Relaxed structures: In2AlNAs2

In In2AlNAs2 at 4.5 GPa, every As atom was replaced by P or Sb. Each began in the structure of In2AlNAs2, and the atoms and the lattice relaxed at 4.5 GPa within its symmetry.

In2AlNAs2 (P3m1), at 4.5 GPa, relaxed in PBEsol (VASP):
{"group": "P3m1", "cell": {"a": 3.78, "c": 9.902}, "sites": [["Al", "1a", 0, 0, 0.282], ["As", "1a", 0, 0, 0.0387], ["As", "1c", "2/3", "1/3", 0.6603], ["In", "1b", "1/3", "2/3", 0.5353], ["In", "1c", "2/3", "1/3", 0.9159], ["N", "1b", "1/3", "2/3", 0.318]]}

In2AlNAs2 (P3m1), at 4.5 GPa, relaxed in optB88-vdW (SIESTA):
{"group": "P3m1", "cell": {"a": 3.869, "c": 10.007}, "sites": [["Al", "1a", 0, 0, 0.2807], ["As", "1a", 0, 0, 0.0374], ["As", "1c", "2/3", "1/3", 0.6596], ["In", "1b", "1/3", "2/3", 0.5369], ["In", "1c", "2/3", "1/3", 0.9175], ["N", "1b", "1/3", "2/3", 0.3179]]}

In2AlNP2 (P3m1), at 4.5 GPa, relaxed in PBE (GPAW):
{"group": "P3m1", "cell": {"a": 3.765, "c": 9.612}, "sites": [["Al", "1a", 0, 0, 0.2751], ["In", "1b", "1/3", "2/3", 0.5441], ["In", "1c", "2/3", "1/3", 0.9187], ["N", "1b", "1/3", "2/3", 0.3177], ["P", "1a", 0, 0, 0.0336], ["P", "1c", "2/3", "1/3", 0.6608]]}

In2AlNP2 (P3m1), at 4.5 GPa, relaxed in PBEsol (VASP):
{"group": "P3m1", "cell": {"a": 3.717, "c": 9.555}, "sites": [["Al", "1a", 0, 0, 0.276], ["In", "1b", "1/3", "2/3", 0.5433], ["In", "1c", "2/3", "1/3", 0.9179], ["N", "1b", "1/3", "2/3", 0.3173], ["P", "1a", 0, 0, 0.0343], ["P", "1c", "2/3", "1/3", 0.6612]]}

In2AlNP2 (P3m1), at 4.5 GPa, relaxed in r2SCAN+rVV10 (VASP):
{"group": "P3m1", "cell": {"a": 3.729, "c": 9.55}, "sites": [["Al", "1a", 0, 0, 0.2742], ["In", "1b", "1/3", "2/3", 0.5445], ["In", "1c", "2/3", "1/3", 0.9184], ["N", "1b", "1/3", "2/3", 0.3178], ["P", "1a", 0, 0, 0.0338], ["P", "1c", "2/3", "1/3", 0.6612]]}

In2AlNP2 (P3m1), at 4.5 GPa, relaxed in optB88-vdW (SIESTA):
{"group": "P3m1", "cell": {"a": 3.791, "c": 9.681}, "sites": [["Al", "1a", 0, 0, 0.2752], ["In", "1b", "1/3", "2/3", 0.5442], ["In", "1c", "2/3", "1/3", 0.9191], ["N", "1b", "1/3", "2/3", 0.3171], ["P", "1a", 0, 0, 0.0338], ["P", "1c", "2/3", "1/3", 0.6607]]}
